Orthorhombic SrAuGa2Sn from first principles

The starting structure is a calculated one from the Alexandria database (agm005003852).

PBEsol: plane-wave DFT (our DFT code), gave the structure
SevenNet-l3i5: machine-learned potential, relaxed for itself

Computing times, on virtual CPUs of a shared AMD EPYC server
Method | k-points | One run
PBEsol (our DFT code) | 9×9×9 | 85 s on 1 CPU
r2SCAN (our DFT code) | 9×9×9 | 2.4 min on 1 CPU
MGGAC (VASP) | 9×9×9 | not given
HSE06 (our DFT code) | 7×7×7 | 2 min on 4 CPUs
HISS (our DFT code) | 7×7×7 | 1.9 min on 4 CPUs
SevenNet-l3i5 | n/a | under 1 s on 1 CPU
One run is the wall time to compute the 5-atom cell from scratch, at fixed geometry with those k-points, plus any analysis of its bands, orbitals and charges, which differs between methods.

The plasma energy is the unscreened one, from the bands' slopes on the Fermi surface, which was sampled on a fine grid of its own, and not on the k-mesh. It is not the plasmon's energy, which is shifted by transitions between bands. Among metals that have been measured, Drude fits to optical data mostly come within 10% of such values for simple and noble metals. They are up to about 40% lower for transition metals and their compounds, and lower still for strongly correlated ones. The mean over directions is a root mean square. Spin-orbit coupling can matter with Au: in tests on metals with 5d elements, it lowered the plasma energy by 5% typically and 17% at most. The resistivity is only the part that phonons cause in a perfect, ordered crystal, by the Boltzmann equation with harmonic phonons and no thermal expansion. In tests, half of 74 compounds measured 1.1 to 2 times r2SCAN's value, or 1.2 to 2.1 times PBEsol's, in part from their defects. A quarter measured more, carbides often several times as much, and a few about a third less than was computed. Spin-orbit coupling is left out, and can matter with Au: in tests with Ta, W, Re, Ir and Pt, leaving it out put the resistivity 4 to 36% low. The mean over directions is the inverse of the mean conductivity, and is near a polycrystal's value.

Method | Formation energy (eV/atom) | Volume per atom (Å³) | Resistivity from phonons at 300 K (mean over directions), in μΩ cm | Drude plasma energy (mean over directions), in eV
PBEsol | −0.543 | 22.66 | 22.0 | 4.72
SevenNet-l3i5 | −0.520 | 23.88 | n/a | n/a

It has no band gap in PBEsol. It has none in HSE06 or HISS either. Local-orbital BLYP in the program SIESTA disagrees on the volume per atom, giving 26.15 Å³.

At 0 K, PBEsol finds no imaginary vibration in a supercell of 135 atoms.

The crystal is orthorhombic (Imm2). Its primitive cell in POSCAR format:
SrAuGa2Sn
1.0
-4.6447 0 0
0 4.3232 0
2.3223 -2.1616 -5.6426
Ga Sr Sn Au
2 1 1 1
Direct
0.3914 0.3914 0.7827
0.7542 0.2542 0.5085
0.9941 0.9941 0.9881
0.2424 0.7424 0.4847
0.613 0.613 0.226